Relaxed structures: VAu6Ni

In VAu6Ni, every V atom was replaced by Nb or Ta. Each began in the structure of VAu6Ni, and the atoms and the lattice relaxed within its symmetry.

VAu6Ni (P4/mmm), spin-polarized, relaxed in r2SCAN (VASP):
{"group": "P4/mmm", "cell": {"a": 4.035, "c": 8.094}, "sites": [["Au", "1c", 0.5, 0.5, 0], ["Au", "1d", 0.5, 0.5, 0.5], ["Au", "4i", 0, 0.5, 0.2555], ["Ni", "1b", 0, 0, 0.5], ["V", "1a", 0, 0, 0]]}

VAu6Ni (P4/mmm), spin-polarized, relaxed in vdW-DF2 (VASP):
{"group": "P4/mmm", "cell": {"a": 4.226, "c": 8.479}, "sites": [["Au", "1c", 0.5, 0.5, 0], ["Au", "1d", 0.5, 0.5, 0.5], ["Au", "4i", 0, 0.5, 0.2534], ["Ni", "1b", 0, 0, 0.5], ["V", "1a", 0, 0, 0]]}

NbAu6Ni (P4/mmm), spin-polarized, relaxed in PBEsol (GPAW) (doubtful: two programs disagree under PBEsol):
{"group": "P4/mmm", "cell": {"a": 4.129, "c": 7.77}, "sites": [["Au", "1c", 0.5, 0.5, 0], ["Au", "1d", 0.5, 0.5, 0.5], ["Au", "4i", 0, 0.5, 0.2564], ["Nb", "1a", 0, 0, 0], ["Ni", "1b", 0, 0, 0.5]]}

NbAu6Ni (P4/mmm), spin-polarized, relaxed in vdW-DF2 (VASP):
{"group": "P4/mmm", "cell": {"a": 4.313, "c": 8.285}, "sites": [["Au", "1c", 0.5, 0.5, 0], ["Au", "1d", 0.5, 0.5, 0.5], ["Au", "4i", 0, 0.5, 0.2538], ["Nb", "1a", 0, 0, 0], ["Ni", "1b", 0, 0, 0.5]]}

TaAu6Ni (P4/mmm), relaxed in PBEsol (GPAW):
{"group": "P4/mmm", "cell": {"a": 4.091, "c": 7.9}, "sites": [["Au", "1c", 0.5, 0.5, 0], ["Au", "1d", 0.5, 0.5, 0.5], ["Au", "4i", 0, 0.5, 0.255], ["Ni", "1b", 0, 0, 0.5], ["Ta", "1a", 0, 0, 0]]}

TaAu6Ni (P4/mmm), relaxed in vdW-DF2 (VASP):
{"group": "P4/mmm", "cell": {"a": 4.33, "c": 8.182}, "sites": [["Au", "1c", 0.5, 0.5, 0], ["Au", "1d", 0.5, 0.5, 0.5], ["Au", "4i", 0, 0.5, 0.2514], ["Ni", "1b", 0, 0, 0.5], ["Ta", "1a", 0, 0, 0]]}
